Relaxed structures: YB6

The amount of C in YB6 was varied, by putting it in place of one B atom in cells of 28, 14 and 7 atoms. In each cell the atoms and the lattice relaxed.

C substituting for B in YB6 (Pm-3m), 4.17% C, relaxed in r2SCAN (VASP):
{"group": "I4mm", "cell": {"a": 8.206, "c": 8.068}, "sites": [["B", "2a", 0, 0, 0.1651], ["B", "2a", 0, 0, 0.6551], ["B", "2a", 0, 0, 0.8575], ["B", "4b", 0, 0.5, 0.1463], ["B", "4b", 0, 0.5, 0.3454], ["B", "8d", 0, 0.1502, 0.4991], ["B", "8d", 0, 0.1509, 0.0095], ["B", "8d", 0, 0.3487, 0.4945], ["B", "8d", 0, 0.3492, 0.9979], ["C", "2a", 0, 0, 0.3583], ["Y", "8c", 0.2326, 0.2326, 0.7441]]}

C substituting for B in YB6 (Pm-3m), 4.17% C, relaxed in PBEsol (VASP):
{"group": "I4mm", "cell": {"a": 8.184, "c": 8.04}, "sites": [["B", "2a", 0, 0, 0.1658], ["B", "2a", 0, 0, 0.6554], ["B", "2a", 0, 0, 0.8577], ["B", "4b", 0, 0.5, 0.1461], ["B", "4b", 0, 0.5, 0.3451], ["B", "8d", 0, 0.1503, 0.4992], ["B", "8d", 0, 0.151, 0.01], ["B", "8d", 0, 0.3486, 0.4945], ["B", "8d", 0, 0.3491, 0.9973], ["C", "2a", 0, 0, 0.359], ["Y", "8c", 0.2307, 0.2307, 0.744]]}

C substituting for B in YB6 (Pm-3m), 8.33% C, relaxed in r2SCAN (VASP):
{"group": "I4mm", "cell": {"a": 5.805, "c": 7.957}, "sites": [["B", "2a", 0, 0, 0.4018], ["B", "2a", 0, 0, 0.6029], ["B", "2a", 0, 0, 0.9103], ["B", "8c", 0.15, 0.15, 0.2493], ["B", "8c", 0.1521, 0.1521, 0.7526], ["C", "2a", 0, 0, 0.1044], ["Y", "4b", 0, 0.5, 0.4866]]}

C substituting for B in YB6 (Pm-3m), 8.33% C, relaxed in PBEsol (VASP):
{"group": "I4mm", "cell": {"a": 5.788, "c": 7.933}, "sites": [["B", "2a", 0, 0, 0.4022], ["B", "2a", 0, 0, 0.6033], ["B", "2a", 0, 0, 0.9111], ["B", "8c", 0.1501, 0.1501, 0.2492], ["B", "8c", 0.152, 0.152, 0.7531], ["C", "2a", 0, 0, 0.1051], ["Y", "4b", 0, 0.5, 0.4845]]}

C substituting for B in YB6 (Pm-3m), 16.7% C, relaxed in r2SCAN (VASP):
7
Lattice="3.8661 0 0 0 4.1373 0 0 0 4.1373" pbc="T T T"
Y 0.238 0 0
B 1.917 2.069 0.812
B 1.917 0.812 2.069
B 0.678 2.069 2.069
C 3.013 2.069 2.069
B 1.917 3.325 2.069
B 1.917 2.069 3.325

C substituting for B in YB6 (Pm-3m), 16.7% C, relaxed in PBEsol (VASP):
7
Lattice="3.8582 0 0 0 4.1251 0 0 0 4.1251" pbc="T T T"
Y 0.259 0 0
B 1.911 2.063 0.81
B 1.911 0.81 2.063
B 0.669 2.063 2.063
C 3.001 2.063 2.063
B 1.911 3.315 2.063
B 1.911 2.063 3.315

C substituting for B in YB6 (Pm-3m), 16.7% C, relaxed in LDA (Quantum ESPRESSO):
7
Lattice="3.8286 0 0 0 4.091 0 0 0 4.091" pbc="T T T"
Y 0.246 0 0
B 1.898 2.046 0.805
B 1.898 0.805 2.046
B 0.666 2.046 2.046
C 2.98 2.046 2.046
B 1.898 3.286 2.046
B 1.898 2.046 3.286
